Crystal record: Cd4HgO5 (I4/m)

The starting structure is a calculated one from the Alexandria database (agm003658905).

Method
We optimised the atoms and lattice with plane-wave r2SCAN in VASP, keeping the symmetry. We then ran the hybrid HSE06 (VASP) on the result. For comparison we relaxed it with PBEsol (Quantum ESPRESSO) and the machine-learned potential SevenNet-0.

Computing times, on virtual CPUs of a shared Intel Xeon server
Method | k-points | One run
r2SCAN (VASP) | 8×8×8 | not given
r2SCAN (GPAW) | 8×8×8 | 7.3 min on 8 CPUs
PBEsol (Quantum ESPRESSO) | 8×8×8 | not given
OFR2 (VASP) | 8×8×8 | not given
r2SCAN+rVV10 (VASP) | 8×8×8 | not given
HSE06 (VASP) | 8×8×8 | not given
SevenNet-0 | n/a | under 1 s on 1 CPU
One run is the wall time to compute the 10-atom cell from scratch, at fixed geometry with those k-points, plus any analysis of its bands, orbitals and charges, which differs between methods. HSE06 (VASP) takes its exact exchange from every second k-point along each axis.

HSE06 tends to make a metal's bands too wide and its moments too large, so a GGA is often nearer to measurement. The density of states is a broadened average over interpolated bands, and can be 20% or more from the value at the Fermi level itself.

Structure
The crystal is tetragonal (I4/m). Its primitive cell in extended XYZ format, in Å:
10
Lattice="-3.7717 3.7717 2.3648 3.7717 -3.7717 2.3648 3.7717 3.7717 -2.3648" pbc="T T T"
O 0 0 2.365
O 5.215 0.799 0
O -1.443 2.972 2.365
O 0.799 2.329 0
O 2.972 1.443 2.365
Cd 2.994 1.5 0
Cd 0.778 2.271 2.365
Cd 1.5 4.55 0
Cd 2.271 -0.778 2.365
Hg 0 0 0

Properties
Formation energy (eV/atom): r2SCAN gives −1.056, PBEsol gives −0.887, SevenNet-0 gives −0.871
Volume per atom (Å³): r2SCAN gives 13.46, PBEsol gives 13.26, SevenNet-0 gives 13.95
Bulk modulus (GPa): SevenNet-0 gives 128
Density of states at E_F (states/eV per atom): r2SCAN gives 0.14, HSE06 gives 0.06, PBEsol gives 0.17

It has no band gap in r2SCAN, and the states at the Fermi level are mainly O p. It has none in HSE06 either.

Stability
At 0 K, SevenNet-0 finds it unstable, with imaginary vibration in a supercell of 80 atoms (down to 70i cm⁻¹).